TiWMoSi6 (Fmm2)

TiWMoSi6 was modelled from VWMoSi6 (Fmm2; itself made from WSi2 by substitution) by replacing V by Ti.

Structure relaxed by PBEsol in the program VASP. Relaxed separately: the machine-learned potential MACE-MPA-0.

Computing times, on virtual CPUs of a shared server
Method | k-points | One run
PBEsol (VASP) | 8×8×8 | 2.7 min on 2 CPUs
MACE-MPA-0 | n/a | under 1 s on 1 CPU
One run is the wall time to compute the 9-atom cell from scratch, at fixed geometry with those k-points, plus any analysis of its bands, orbitals and charges, which differs between methods.

The density of states is a broadened average over interpolated bands, and can be 20% or more from the value at the Fermi level itself.

Property | PBEsol | MACE-MPA-0
Formation energy (eV/atom) | −0.533 | −0.457
Volume per atom (Å³) | 13.49 | 13.48
Bulk modulus (GPa) | n/a | 222
Density of states at E_F (states/eV per atom) | 0.32 | n/a

It has no band gap in PBEsol.

At 0 K, MACE-MPA-0 finds no imaginary vibration in a supercell of 72 atoms.

The crystal is orthorhombic (Fmm2). Its primitive cell in POSCAR format:
TiWMoSi6
1.0
2.2693 3.9477 0
-2.2693 3.9477 0
2.2693 0 6.7788
Si Ti Mo W
6 1 1 1
Direct
0.6672 0.668 0.0008
0.332 0.3328 0.0008
0.3327 0.9991 0.6664
0.0009 0.6673 0.6664
0.9993 0.3321 0.3328
0.6679 0.0007 0.3328
0.0002 0.9998 0.9995
0.3334 0.6666 0.3332
0.6664 0.3336 0.6673